Computed properties of WMoO6 (Fm-3m)

The starting structure is that of WO3 (Pm-3m), with 1/2 of the W replaced by Mo in one ordered arrangement.

We optimised the atoms and lattice with plane-wave PBEsol in GPAW, keeping the symmetry. We then ran the hybrid HSE06 (VASP) on the result. For comparison we relaxed it with PBEsol+U (VASP; U = 4.38 eV on Mo d) and the machine-learned potential PET-OMat-S.

Computing times, on virtual CPUs of a shared server
Method | k-points | One run
PBEsol (GPAW) | 5×5×5 | 63 s on 2 CPUs
PBEsol+U (VASP) | 5×5×5 | not given
r2SCAN (Quantum ESPRESSO) | 5×5×5 | not given
HSE06 (VASP) | 3×3×3 | not given
PET-OMat-S | n/a | under 1 s on 1 CPU
One run is the wall time to compute the 8-atom cell from scratch, at fixed geometry with those k-points, plus any analysis of its bands, orbitals and charges, which differs between methods.

A machine-learned potential finds that this structure, once disturbed, distorts and gains at least 13 meV per atom. Spin-orbit coupling is left out of the properties listed below, though the crystal holds W.

Property | Method and value
Band gap (eV) | PBEsol gives 0.15, HSE06 gives 1.08, PBEsol+U gives 0.33
Formation energy (eV/atom) | PBEsol gives −2.019
Volume per atom (Å³) | PBEsol gives 13.64, PBEsol+U gives 13.69, PET-OMat-S gives 14.12
Bulk modulus (GPa) | PET-OMat-S gives 205
Highest TO phonon at Γ (cm⁻¹) | PBEsol gives 1023, PBEsol+U gives 1024, PET-OMat-S gives 964

The PBEsol gap is so narrow that the bands may be crossed or inverted.

At 0 K, PBEsol finds it unstable, with imaginary vibration at the zone centre (down to 596i cm⁻¹).

data_WMoO6
_symmetry_space_group_name_H-M 'Fm-3m'
_symmetry_Int_Tables_number 225
_cell_length_a 7.586
_cell_length_b 7.586
_cell_length_c 7.586
_cell_angle_alpha 90
_cell_angle_beta 90
_cell_angle_gamma 90
loop_
_atom_site_label
_atom_site_fract_x
_atom_site_fract_y
_atom_site_fract_z
O1 0 0 0.2494
Mo1 0 0 0
W1 0 0 0.5

Mo has 6 O at 1.89 Å; W has 6 O at 1.90 Å.